Relaxed structures: CdSe

In CdSe, one Cd atom in 16 was replaced by Co, W or Pb. All runs used one cell of 32 atoms, in which the atoms and the lattice relaxed.

Co substituting for Cd in CdSe (Fm-3m), 1 in 16, relaxed in r2SCAN (VASP):
{"group": "R3", "cell": {"a": 16.03, "c": 9.818}, "sites": [["Cd", "9b", 0.0098, 0.5051, 0.9904], ["Cd", "9b", 0.0824, 0.9174, 0.6716], ["Cd", "9b", 0.0862, 0.4184, 0.666], ["Cd", "9b", 0.0864, 0.6677, 0.6661], ["Cd", "9b", 0.1653, 0.0823, 0.3321], ["Co", "3a", 0, 0, 0.0004], ["Se", "3a", 0, 0, 0.5001], ["Se", "9b", 0.0116, 0.7555, 0.4914], ["Se", "9b", 0.0744, 0.9251, 0.1505], ["Se", "9b", 0.0888, 0.4119, 0.1798], ["Se", "9b", 0.1447, 0.0724, 0.8564], ["Se", "9b", 0.1667, 0.3339, 0.8358]]}

Co substituting for Cd in CdSe (Fm-3m), 1 in 16, relaxed in PBEsol (GPAW):
{"group": "R3", "cell": {"a": 15.849, "c": 9.707}, "sites": [["Cd", "9b", 0.0111, 0.5057, 0.9884], ["Cd", "9b", 0.0822, 0.9174, 0.6712], ["Cd", "9b", 0.0862, 0.6675, 0.6658], ["Cd", "9b", 0.0862, 0.4183, 0.6651], ["Cd", "9b", 0.1654, 0.0822, 0.3317], ["Co", "3a", 0, 0, 0.0012], ["Se", "3a", 0, 0, 0.4991], ["Se", "9b", 0.0131, 0.7562, 0.4895], ["Se", "9b", 0.0736, 0.926, 0.1482], ["Se", "9b", 0.0895, 0.4114, 0.1806], ["Se", "9b", 0.143, 0.0716, 0.8576], ["Se", "9b", 0.1667, 0.3341, 0.8353]]}

W substituting for Cd in CdSe (Fm-3m), 1 in 16, relaxed in r2SCAN (VASP) (doubtful: a missing or small moment may come from starting with too little spin, or none):
{"group": "Im-3m", "cell": {"a": 11.372}, "sites": [["Cd", "6b", 0, 0, 0.5], ["Cd", "24h", 0, 0.2506, 0.2506], ["Se", "8c", 0.25, 0.25, 0.25], ["Se", "12d", 0, 0.25, 0.5], ["Se", "12e", 0, 0, 0.2281], ["W", "2a", 0, 0, 0]]}

W substituting for Cd in CdSe (Fm-3m), 1 in 16, relaxed in PBEsol (GPAW) (doubtful: a missing or small moment may come from starting with too little spin, or none):
{"group": "Im-3m", "cell": {"a": 11.24}, "sites": [["Cd", "6b", 0, 0, 0.5], ["Cd", "24h", 0, 0.2509, 0.2509], ["Se", "8c", 0.25, 0.25, 0.25], ["Se", "12d", 0, 0.25, 0.5], ["Se", "12e", 0, 0, 0.2286], ["W", "2a", 0, 0, 0]]}

Pb substituting for Cd in CdSe (Fm-3m), 1 in 16, relaxed in r2SCAN (VASP):
{"group": "Im-3m", "cell": {"a": 11.441}, "sites": [["Cd", "6b", 0, 0, 0.5], ["Cd", "24h", 0, 0.2515, 0.2515], ["Pb", "2a", 0, 0, 0], ["Se", "8c", 0.25, 0.25, 0.25], ["Se", "12d", 0, 0.25, 0.5], ["Se", "12e", 0, 0, 0.2591]]}

Pb substituting for Cd in CdSe (Fm-3m), 1 in 16, relaxed in PBEsol (GPAW):
{"group": "Im-3m", "cell": {"a": 11.302}, "sites": [["Cd", "6b", 0, 0, 0.5], ["Cd", "24h", 0, 0.2513, 0.2513], ["Pb", "2a", 0, 0, 0], ["Se", "8c", 0.25, 0.25, 0.25], ["Se", "12d", 0, 0.25, 0.5], ["Se", "12e", 0, 0, 0.2591]]}
